Relaxed structures: Sn2Ge3SSe4

In Sn2Ge3SSe4, every Ge atom was replaced by Zn or Pb. Each began in the structure of Sn2Ge3SSe4, and the atoms and the lattice relaxed within its symmetry.

Sn2Ge3SSe4 (Cm), unstable to distortion according to a learned potential, relaxed in LDA (SIESTA):
{"group": "Cm", "cell": {"a": 12.732, "b": 5.708, "c": 8.993, "beta": 134.83}, "sites": [["Ge", "2a", 0.0962, 0.5, 0.3894], ["Ge", "2a", 0.3775, 0, 0.5796], ["Ge", "2a", 0.4918, 0.5, 0.9922], ["S", "2a", 0.1145, 0, 0.4062], ["Se", "2a", 0.0076, 0.5, 0.0141], ["Se", "2a", 0.2094, 0.5, 0.8017], ["Se", "2a", 0.3123, 0, 0.2236], ["Se", "2a", 0.3973, 0.5, 0.6141], ["Sn", "2a", 0.1916, 0, 0.7817], ["Sn", "2a", 0.3018, 0.5, 0.1973]]}

Sn2Zn3SSe4 (Cm), unstable to distortion according to a learned potential, relaxed in PBEsol (VASP):
{"group": "Cm", "cell": {"a": 12.005, "b": 5.669, "c": 8.575, "beta": 132.85}, "sites": [["S", "2a", 0.1132, 0, 0.8504], ["Se", "2a", 0.0027, 0.5, 0.0097], ["Se", "2a", 0.1975, 0.5, 0.6094], ["Se", "2a", 0.3413, 0, 0.437], ["Se", "2a", 0.3935, 0.5, 0.1588], ["Sn", "2a", 0.1932, 0, 0.5981], ["Sn", "2a", 0.3051, 0.5, 0.4018], ["Zn", "2a", 0.1025, 0.5, 0.8148], ["Zn", "2a", 0.3756, 0, 0.1664], ["Zn", "2a", 0.4753, 0.5, 0.9536]]}

Sn2Zn3SSe4 (Cm), unstable to distortion according to a learned potential, relaxed in LDA (SIESTA):
{"group": "Cm", "cell": {"a": 11.941, "b": 5.622, "c": 8.55, "beta": 134.23}, "sites": [["S", "2a", 0.2629, 0, 0.1474], ["Se", "2a", 0.0909, 0, 0.4066], ["Se", "2a", 0.238, 0.5, 0.851], ["Se", "2a", 0.4062, 0.5, 0.5847], ["Se", "2a", 0.4986, 0, 0.9952], ["Sn", "2a", 0.0911, 0.5, 0.4001], ["Sn", "2a", 0.4001, 0, 0.586], ["Zn", "2a", 0.013, 0, 0.018], ["Zn", "2a", 0.2081, 0, 0.816], ["Zn", "2a", 0.2912, 0.5, 0.195]]}

Sn2Pb3SSe4 (Cm), relaxed in r2SCAN (VASP):
{"group": "Cm", "cell": {"a": 13.564, "b": 6.082, "c": 9.597, "beta": 134.07}, "sites": [["Pb", "2a", 0.0929, 0.5, 0.3935], ["Pb", "2a", 0.3857, 0, 0.5845], ["Pb", "2a", 0.4976, 0.5, 0.998], ["S", "2a", 0.1096, 0, 0.4225], ["Se", "2a", 0.0172, 0.5, 0.0177], ["Se", "2a", 0.2041, 0.5, 0.8107], ["Se", "2a", 0.3046, 0, 0.2051], ["Se", "2a", 0.4138, 0.5, 0.6162], ["Sn", "2a", 0.1848, 0, 0.7707], ["Sn", "2a", 0.2897, 0.5, 0.1812]]}

Sn2Pb3SSe4 (Cm), relaxed in PBEsol (VASP):
{"group": "Cm", "cell": {"a": 13.42, "b": 6.006, "c": 9.49, "beta": 134.98}, "sites": [["Pb", "2a", 0.0061, 0, 0.0048], ["Pb", "2a", 0.2008, 0, 0.8108], ["Pb", "2a", 0.3014, 0.5, 0.2009], ["S", "2a", 0.3075, 0, 0.2105], ["Se", "2a", 0.1055, 0, 0.4066], ["Se", "2a", 0.1971, 0.5, 0.7901], ["Se", "2a", 0.3929, 0.5, 0.5931], ["Se", "2a", 0.4987, 0, 0.9937], ["Sn", "2a", 0.0928, 0.5, 0.3956], ["Sn", "2a", 0.3971, 0, 0.5939]]}

Sn2Pb3SSe4 (Cm), relaxed in LDA (SIESTA):
{"group": "Cm", "cell": {"a": 13.354, "b": 5.979, "c": 9.443, "beta": 134.96}, "sites": [["Pb", "2a", 0.0065, 0, 0.0045], ["Pb", "2a", 0.2011, 0, 0.8103], ["Pb", "2a", 0.3013, 0.5, 0.2], ["S", "2a", 0.3067, 0, 0.2102], ["Se", "2a", 0.1049, 0, 0.4063], ["Se", "2a", 0.1974, 0.5, 0.792], ["Se", "2a", 0.393, 0.5, 0.5937], ["Se", "2a", 0.4989, 0, 0.9953], ["Sn", "2a", 0.0929, 0.5, 0.3948], ["Sn", "2a", 0.3974, 0, 0.5929]]}
